Orthorhombic BaInCuS3 from first principles

BaInCuS3 was modelled from BaScCuS3 (Cmcm) by replacing Sc by Al, then replacing Al by In.

How was it computed?
VASP relaxed the cell in r2SCAN, with PBE PAW potentials (S, Cu, In_d, Ba_sv_GW), a 520 eV cutoff, Gaussian smearing of 0.02 eV. That geometry also served for the hybrid HSE06 (VASP). A copy was also relaxed with PBEsol (VASP) and the machine-learned potential PET-OMAD-S.

Computing times, on virtual CPUs of a shared AMD EPYC server
Method | k-points | One run
r2SCAN (VASP) | 7×7×3 | not given
PBEsol (VASP) | 7×7×3 | not given
MS2 (GPAW) | 7×7×3 | 8.7 min on 8 CPUs
HSE06 (VASP) | 4×4×2 | not given
PET-OMAD-S | n/a | under 1 s on 1 CPU
One run is the wall time to compute the 12-atom cell from scratch, at fixed geometry with those k-points, plus any analysis of its bands, orbitals and charges, which differs between methods.

The formation energy's elemental references include the S8 molecule. Optical values are for the mean permittivity over polarisations, from direct transitions, broadened by 0.1 eV or more, and lack excitons, local fields and phonons. They have a k-mesh of their own, which can leave them a few per cent off. For HSE06 they come from the transitions of r2SCAN, all moved by the difference between the direct gaps, which can jump by a few tenths of an eV where that gap changes its k-point or its bands. The onset of absorption is not the band gap. In tests on known crystals, it was typically 23% too low in PBEsol and 8% too low in r2SCAN, but 9% too high with the hybrid HSE06. They have a k-mesh of their own (10×10×4), which can leave them a few per cent off. In tests on transparent crystals, the index at 589 nm was typically 11% too high in PBEsol and 6% too high in r2SCAN, and 3 or 4% off with the hybrid HSE06.

Where are the atoms?
The crystal is orthorhombic (Cmcm). Its primitive cell in POSCAR format:
BaInCuS3
1.0
1.9808 -6.5982 0
1.9808 6.5982 0
0 0 10.1898
S In Cu Ba
6 2 2 2
Direct
0.0615 0.9385 0.25
0.9385 0.0615 0.75
0.629 0.371 0.5538
0.371 0.629 0.4462
0.371 0.629 0.0538
0.629 0.371 0.9462
0 0 0
0 0 0.5
0.4628 0.5372 0.25
0.5372 0.4628 0.75
0.7454 0.2546 0.25
0.2546 0.7454 0.75

In has 6 S at 2.67 Å.

What does the calculation predict?
Property | r2SCAN | HSE06 | PBEsol | PET-OMAD-S
Band gap (eV) | 0.70 | 1.47 | 0.48 | n/a
Formation energy (eV/atom) | −1.214 | n/a | −1.044 | −1.037
Volume per atom (Å³) | 22.20 | n/a | 21.39 | 21.45
Onset of strong absorption (10 per μm), in eV | n/a | 2.63 | 1.76 | n/a
Reflectance at 589 nm (%) | 24.2 | 22.4 | 26.6 | n/a
Refractive index at 589 nm | 2.84 | 2.78 | 3.00 | n/a

In r2SCAN the gap is direct; the valence edge is mainly Cu d and S p.

What is known of its stability?
At 0 K, PET-OMAD-S finds no imaginary vibration in a supercell of 48 atoms.